Monoclinic LuAlSi2O7 from first principles

LuAlSi2O7 was built from YScSi2O7 (C2; itself made from Sc2Si2O7 by substitution) by rearranging the Sc and Y atoms into a pattern of space group C2, then replacing Sc by Al, then replacing Y by Lu.

VASP relaxed the cell in PBE, with PBE PAW potentials (O, Al, Si, Lu_3), a 520 eV cutoff, Gaussian smearing of 0.02 eV. That geometry also served for the hybrid HSE06@PBE (GPAW). A copy was also relaxed with the machine-learned potential SevenNet-0+D3(BJ).

Computing times, on virtual CPUs of a shared server
Method | k-points | One run
PBE (VASP) | 4×4×4 | not given
r2SCAN (VASP) | 4×4×4 | not given
HSE06@PBE (GPAW) | 2×2×2 | 4.1 min on 4 CPUs
SevenNet-0+D3(BJ) | n/a | under 1 s on 1 CPU
One run is the wall time to compute the 22-atom cell from scratch, at fixed geometry with those k-points, plus any analysis of its bands, orbitals and charges, which differs between methods.

PBE (VASP): With the Lu_3 pseudopotential, Lu's bonds to O and F come out up to about 1% shorter than in all-electron runs with the same functional, and volumes up to 4% smaller.

Property | Method and value
Band gap (eV) | PBE gives 4.62, HSE06@PBE gives 6.43
Formation energy (eV/atom) | PBE gives −3.062, SevenNet-0+D3(BJ) gives −3.163
Volume per atom (Å³) | PBE gives 11.07, SevenNet-0+D3(BJ) gives 10.84
Bulk modulus (GPa) | SevenNet-0+D3(BJ) gives 142
Harmonic-mean electron mass (m_e) | PBE gives 0.450

In PBE the gap is indirect; the valence edge is mainly O p; the conduction edge is mainly O s and Lu s.

At 0 K, SevenNet-0+D3(BJ) finds no imaginary vibration at the zone centre.

data_LuAlSi2O7
_symmetry_space_group_name_H-M 'C2/m'
_symmetry_Int_Tables_number 12
_cell_length_a 10.203
_cell_length_b 8.268
_cell_length_c 6.469
_cell_angle_alpha 90
_cell_angle_beta 116.79
_cell_angle_gamma 90
loop_
_atom_site_label
_atom_site_fract_x
_atom_site_fract_y
_atom_site_fract_z
O1 0.1118 0.3385 0.4142
O2 0.3924 0.3318 0.1756
O3 0.2028 0 0.1933
O4 0.1322 0 0.5172
O5 0.6374 0 0.0393
Si1 0.803 0 0.0658
Si2 0.2839 0 0.481
Al1 0 0.1896 0.5
Lu1 0 0.2943 0